Relaxed structures: La2AgIr3Ge4

In La2AgIr3Ge4, one Ir atom in 9 (4-fold site) was replaced by Mn or Ni. All runs used one cell of 30 atoms, in which the atoms and the lattice relaxed.

La2AgIr3Ge4 (C222), relaxed in r2SCAN:
{"group": "C222", "cell": {"a": 6.172, "b": 6.19, "c": 10.104}, "sites": [["Ag", "2b", 0, 0.5, 0], ["Ge", "2c", 0, 0.5, 0.5], ["Ge", "2d", 0, 0, 0.5], ["Ge", "4k", 0.25, 0.25, 0.863], ["Ir", "2a", 0, 0, 0], ["Ir", "4k", 0.25, 0.25, 0.6216], ["La", "4k", 0.25, 0.25, 0.2601]]}

La2AgIr3Ge4 (C222), relaxed in PBEsol:
{"group": "C222", "cell": {"a": 6.117, "b": 6.133, "c": 10.068}, "sites": [["Ag", "2b", 0, 0.5, 0], ["Ge", "2c", 0, 0.5, 0.5], ["Ge", "2d", 0, 0, 0.5], ["Ge", "4k", 0.25, 0.25, 0.8633], ["Ir", "2a", 0, 0, 0], ["Ir", "4k", 0.25, 0.25, 0.6224], ["La", "4k", 0.25, 0.25, 0.26]]}

Mn substituting for Ir (4-fold site) in La2AgIr3Ge4 (C222), 1 in 9, spin-polarized, relaxed in r2SCAN:
{"group": "C222", "cell": {"a": 6.166, "b": 18.537, "c": 10.234}, "sites": [["Ag", "2b", 0, 0.5, 0], ["Ag", "4g", 0, 0.1633, 0], ["Ge", "2c", 0, 0.5, 0.5], ["Ge", "2d", 0, 0, 0.5], ["Ge", "4h", 0, 0.1686, 0.5], ["Ge", "4h", 0, 0.3315, 0.5], ["Ge", "4k", 0.25, 0.25, 0.1333], ["Ge", "8l", 0.2379, 0.414, 0.8549], ["Ir", "4g", 0, 0.3342, 0], ["Ir", "4k", 0.25, 0.25, 0.3751], ["Ir", "8l", 0.2492, 0.4159, 0.6168], ["La", "4k", 0.25, 0.25, 0.7425], ["La", "8l", 0.2498, 0.0841, 0.2639], ["Mn", "2a", 0, 0, 0]]}

Mn substituting for Ir (4-fold site) in La2AgIr3Ge4 (C222), 1 in 9, spin-polarized, relaxed in PBEsol:
{"group": "C222", "cell": {"a": 6.109, "b": 18.325, "c": 10.167}, "sites": [["Ag", "2b", 0, 0.5, 0], ["Ag", "4g", 0, 0.1637, 0], ["Ge", "2c", 0, 0.5, 0.5], ["Ge", "2d", 0, 0, 0.5], ["Ge", "4h", 0, 0.1683, 0.5], ["Ge", "4h", 0, 0.3315, 0.5], ["Ge", "4k", 0.25, 0.25, 0.1325], ["Ge", "8l", 0.2452, 0.4163, 0.8575], ["Ir", "4g", 0, 0.3352, 0], ["Ir", "4k", 0.25, 0.25, 0.3734], ["Ir", "8l", 0.2491, 0.4158, 0.6188], ["La", "4k", 0.25, 0.25, 0.7435], ["La", "8l", 0.2494, 0.4161, 0.2624], ["Mn", "2a", 0, 0, 0]]}

Ni substituting for Ir (4-fold site) in La2AgIr3Ge4 (C222), 1 in 9, relaxed in r2SCAN:
{"group": "C222", "cell": {"a": 6.173, "b": 18.532, "c": 10.087}, "sites": [["Ag", "2b", 0, 0.5, 0], ["Ag", "4g", 0, 0.1671, 0], ["Ge", "2c", 0, 0.5, 0.5], ["Ge", "2d", 0, 0, 0.5], ["Ge", "4h", 0, 0.1669, 0.5], ["Ge", "4h", 0, 0.3332, 0.5], ["Ge", "4k", 0.25, 0.25, 0.1356], ["Ge", "8l", 0.245, 0.0819, 0.8632], ["Ir", "4g", 0, 0.3365, 0], ["Ir", "4k", 0.25, 0.25, 0.3776], ["Ir", "8l", 0.25, 0.0833, 0.621], ["La", "4k", 0.25, 0.25, 0.7416], ["La", "8l", 0.2486, 0.4165, 0.2585], ["Ni", "2a", 0, 0, 0]]}

Ni substituting for Ir (4-fold site) in La2AgIr3Ge4 (C222), 1 in 9, relaxed in PBEsol:
{"group": "C222", "cell": {"a": 6.117, "b": 18.376, "c": 10.035}, "sites": [["Ag", "2b", 0, 0.5, 0], ["Ag", "4g", 0, 0.1674, 0], ["Ge", "2c", 0, 0.5, 0.5], ["Ge", "2d", 0, 0, 0.5], ["Ge", "4h", 0, 0.1669, 0.5], ["Ge", "4h", 0, 0.3332, 0.5], ["Ge", "4k", 0.25, 0.25, 0.135], ["Ge", "8l", 0.2424, 0.0812, 0.8642], ["Ir", "4g", 0, 0.3368, 0], ["Ir", "4k", 0.25, 0.25, 0.3767], ["Ir", "8l", 0.25, 0.4167, 0.6222], ["La", "4k", 0.25, 0.25, 0.742], ["La", "8l", 0.2479, 0.4164, 0.2582], ["Ni", "2a", 0, 0, 0]]}
